Relaxed structures: Cu2InAlSe4

One point defect at a time was put into Cu2InAlSe4: Cu vacancy (site 2 of 2); In vacancy. The perfect cell has 32 atoms. Its lattice was held, and the atoms relaxed.

Cu2InAlSe4 (I-4), relaxed in PBE (GPAW):
{"group": "I-4", "cell": {"a": 5.761, "c": 11.494}, "sites": [["Al", "2d", 0, 0.5, 0.75], ["Cu", "2a", 0, 0, 0], ["Cu", "2c", 0, 0.5, 0.25], ["In", "2b", 0, 0, 0.5], ["Se", "8g", 0.2338, 0.7634, 0.8681]]}

A neutral Cu vacancy (site 2 of 2) in Cu2InAlSe4 (I-4), 32-atom cell, relaxed in PBE (GPAW):
{"group": "I-4", "cell": {"a": 8.147, "c": 22.987}, "sites": [["Al", "4e", 0, 0, 0.2462], ["Al", "4f", 0, 0.5, 0.5003], ["Cu", "2a", 0, 0, 0], ["Cu", "2b", 0, 0, 0.5], ["Cu", "2c", 0, 0.5, 0.25], ["Cu", "8g", 0.2433, 0.2483, 0.8732], ["In", "8g", 0.2445, 0.751, 0.8726], ["Se", "8g", 0.0139, 0.2562, 0.806], ["Se", "8g", 0.0145, 0.749, 0.5598], ["Se", "8g", 0.0146, 0.7488, 0.0595], ["Se", "8g", 0.0157, 0.2473, 0.3089]]}

A neutral In vacancy in Cu2InAlSe4 (I-4), 32-atom cell, relaxed in PBE (GPAW):
{"group": "I-4", "cell": {"a": 8.147, "c": 22.987}, "sites": [["Al", "8g", 0.239, 0.2523, 0.6212], ["Cu", "4e", 0, 0, 0.2501], ["Cu", "4f", 0, 0.5, 0.5078], ["Cu", "8g", 0.2402, 0.7489, 0.6226], ["In", "2a", 0, 0, 0], ["In", "2c", 0, 0.5, 0.25], ["In", "2d", 0, 0.5, 0.75], ["Se", "8g", 0.0001, 0.2345, 0.8167], ["Se", "8g", 0.0019, 0.7513, 0.5616], ["Se", "8g", 0.0027, 0.7652, 0.3167], ["Se", "8g", 0.0028, 0.267, 0.0654]]}
